Relaxed structures: Ir3Rh

In Ir3Rh, every Rh atom was replaced by Co or Ru. Each began in the structure of Ir3Rh, and the atoms and the lattice relaxed within its symmetry.

Ir3Rh (Pm-3m), relaxed in LDA (VASP):
{"group": "Pm-3m", "cell": {"a": 3.806}, "sites": [["Ir", "3c", 0, 0.5, 0.5], ["Rh", "1a", 0, 0, 0]]}

Ir3Rh (Pm-3m), relaxed in N12 (VASP):
{"group": "Pm-3m", "cell": {"a": 3.825}, "sites": [["Ir", "3c", 0, 0.5, 0.5], ["Rh", "1a", 0, 0, 0]]}

Ir3Rh (Pm-3m), relaxed in rSCAN (GPAW):
{"group": "Pm-3m", "cell": {"a": 3.835}, "sites": [["Ir", "3c", 0, 0.5, 0.5], ["Rh", "1a", 0, 0, 0]]}

Ir3Rh (Pm-3m), relaxed in HSE06 (our DFT code):
{"group": "Pm-3m", "cell": {"a": 3.812}, "sites": [["Ir", "3c", 0, 0.5, 0.5], ["Rh", "1a", 0, 0, 0]]}

Ir3Rh (Pm-3m), relaxed in HSE12s (our DFT code):
{"group": "Pm-3m", "cell": {"a": 3.801}, "sites": [["Ir", "3c", 0, 0.5, 0.5], ["Rh", "1a", 0, 0, 0]]}

Ir3Co (Pm-3m), relaxed in r2SCAN (our DFT code) (doubtful: a missing or small moment may come from starting with too little spin, or none):
{"group": "Pm-3m", "cell": {"a": 3.76}, "sites": [["Co", "1a", 0, 0, 0], ["Ir", "3c", 0, 0.5, 0.5]]}

Ir3Co (Pm-3m), relaxed in LDA (VASP):
{"group": "Pm-3m", "cell": {"a": 3.735}, "sites": [["Co", "1a", 0, 0, 0], ["Ir", "3c", 0, 0.5, 0.5]]}

Ir3Co (Pm-3m), relaxed in rSCAN (GPAW) (doubtful: a missing or small moment may come from starting with too little spin, or none):
{"group": "Pm-3m", "cell": {"a": 3.759}, "sites": [["Co", "1a", 0, 0, 0], ["Ir", "3c", 0, 0.5, 0.5]]}

Ir3Co (Pm-3m), relaxed in HSE06 (our DFT code) (doubtful: a missing or small moment may come from starting with too little spin, or none):
{"group": "Pm-3m", "cell": {"a": 3.744}, "sites": [["Co", "1a", 0, 0, 0], ["Ir", "3c", 0, 0.5, 0.5]]}

Ir3Co (Pm-3m), relaxed in HSE12s (our DFT code) (doubtful: a missing or small moment may come from starting with too little spin, or none):
{"group": "Pm-3m", "cell": {"a": 3.736}, "sites": [["Co", "1a", 0, 0, 0], ["Ir", "3c", 0, 0.5, 0.5]]}

Ir3Ru (Pm-3m), relaxed in LDA (VASP):
{"group": "Pm-3m", "cell": {"a": 3.803}, "sites": [["Ir", "3c", 0, 0.5, 0.5], ["Ru", "1a", 0, 0, 0]]}

Ir3Ru (Pm-3m), relaxed in N12 (VASP):
{"group": "Pm-3m", "cell": {"a": 3.819}, "sites": [["Ir", "3c", 0, 0.5, 0.5], ["Ru", "1a", 0, 0, 0]]}

Ir3Ru (Pm-3m), relaxed in rSCAN (GPAW):
{"group": "Pm-3m", "cell": {"a": 3.827}, "sites": [["Ir", "3c", 0, 0.5, 0.5], ["Ru", "1a", 0, 0, 0]]}

Ir3Ru (Pm-3m), relaxed in HSE12s (our DFT code):
{"group": "Pm-3m", "cell": {"a": 3.796}, "sites": [["Ir", "3c", 0, 0.5, 0.5], ["Ru", "1a", 0, 0, 0]]}

Ir3Co (Pm-3m), held on the lattice of Ir3Rh, spin-polarized, relaxed in r2SCAN (our DFT code):
{"group": "Pm-3m", "cell": {"a": 3.832}, "sites": [["Co", "1a", 0, 0, 0], ["Ir", "3c", 0, 0.5, 0.5]]}

Ir3Co (Pm-3m), held on the lattice of Ir3Rh, spin-polarized, relaxed in PBEsol (our DFT code):
{"group": "Pm-3m", "cell": {"a": 3.817}, "sites": [["Co", "1a", 0, 0, 0], ["Ir", "3c", 0, 0.5, 0.5]]}

Ir3Co (Pm-3m), held on the lattice of Ir3Rh, spin-polarized, relaxed in LDA (VASP):
{"group": "Pm-3m", "cell": {"a": 3.806}, "sites": [["Co", "1a", 0, 0, 0], ["Ir", "3c", 0, 0.5, 0.5]]}

Ir3Co (Pm-3m), held on the lattice of Ir3Rh, spin-polarized, relaxed in rSCAN (GPAW):
{"group": "Pm-3m", "cell": {"a": 3.835}, "sites": [["Co", "1a", 0, 0, 0], ["Ir", "3c", 0, 0.5, 0.5]]}

Ir3Co (Pm-3m), held on the lattice of Ir3Rh, spin-polarized, relaxed in HSE06 (our DFT code):
{"group": "Pm-3m", "cell": {"a": 3.812}, "sites": [["Co", "1a", 0, 0, 0], ["Ir", "3c", 0, 0.5, 0.5]]}

Ir3Co (Pm-3m), held on the lattice of Ir3Rh, spin-polarized, relaxed in HSE12s (our DFT code):
{"group": "Pm-3m", "cell": {"a": 3.801}, "sites": [["Co", "1a", 0, 0, 0], ["Ir", "3c", 0, 0.5, 0.5]]}
